Relaxed structures: CuSe2

One point defect at a time was put into CuSe2: Cu-on-Se antisite; Se interstitial. The perfect cell has 24 atoms. Its lattice was held, and the atoms relaxed.

A neutral Cu-on-Se antisite in CuSe2 (Pnnm), 24-atom cell, relaxed in PBEsol (VASP):
24
Lattice="-4.9853 6.1002 0 -4.9853 -6.1002 0 4.9853 0 7.4414" pbc="T T T"
Cu -3.875 -3.87 0
Se -5.74 -2.458 0
Cu -5.013 -0.058 0
Se -4.099 2.306 0
Se -6.06 3.694 0
Cu -5.079 5.976 0
Se -3.437 -0.712 1.843
Se -6.63 0.764 1.763
Cu -2.454 3.067 1.778
Se -3.503 5.384 1.828
Se -1.522 0.739 1.859
Cu -2.437 -2.992 1.957
Se -4.028 -3.733 3.718
Cu -4.992 0.035 3.682
Se -4.028 2.367 3.724
Se -0.932 3.803 3.651
Se -0.932 -2.297 3.791
Cu -0.007 0.035 3.759
Cu -2.437 3.108 5.485
Se -1.522 -5.361 5.582
Se -3.503 -0.716 5.614
Se 1.548 -0.712 5.598
Cu -2.454 -3.033 5.664
Se -1.645 0.764 5.678

A neutral Se interstitial in CuSe2 (Pnnm), 24-atom cell, relaxed in PBEsol (VASP):
25
Lattice="-4.9853 6.1002 0 -4.9853 -6.1002 0 4.9853 0 7.4414" pbc="T T T"
Cu -4.957 0.035 0.023
Se -4.004 2.339 0.088
Se -4.148 -3.561 1.86
Cu -1.936 -2.982 1.86
Se -3.34 -0.759 1.86
Se -6.375 0.71 1.86
Se -1.478 0.789 1.86
Cu -2.525 3.203 1.86
Se -3.436 5.527 1.86
Se -4.004 2.339 3.633
Cu -0.086 -0.073 3.736
Cu -4.957 0.035 3.698
Se -0.921 -2.337 3.828
Se -1.072 3.906 3.806
Se 0.626 2.296 4.364
Cu -2.544 3.151 5.535
Se -1.65 -5.34 5.572
Cu -2.544 -2.949 5.628
Se -3.544 -0.66 5.576
Se 1.442 -0.66 5.586
Se -1.65 0.76 5.59
Se 0.626 -3.804 6.798
Se -0.921 3.763 7.334
Se -1.072 -2.195 7.356
Cu 4.899 -0.073 7.426
